Relaxed structures from a DFT study of SiGe (F-43m) with P on 3.7% of the Ge sites (8.7×10²⁰ cm⁻³); ordered alloy, periodic array of neutral dopants, at the undoped r2SCAN lattice

They can include metastable forms, forms that only their symmetry keeps from distorting, and reference structures, such as a clean host or a free molecule. Many lattices were held, and may come from another functional.

A doped cell (Ge26Si27P), relaxed in r2SCAN on the undoped crystal's lattice:
{"group": "F-43m", "cell": {"a": 16.64}, "sites": [["Ge", "16e", 0.1666, 0.1666, 0.6666], ["Ge", "16e", 0.1668, 0.1668, 0.3332], ["Ge", "24f", 0, 0, 0.3335], ["Ge", "48h", 0.0009, 0.1663, 0.1663], ["P", "4a", 0, 0, 0], ["Si", "4c", 0.25, 0.25, 0.25], ["Si", "16e", 0.082, 0.082, 0.918], ["Si", "16e", 0.0833, 0.0833, 0.5833], ["Si", "24g", 0.0838, 0.25, 0.75], ["Si", "48h", 0.0833, 0.0833, 0.2504]]}
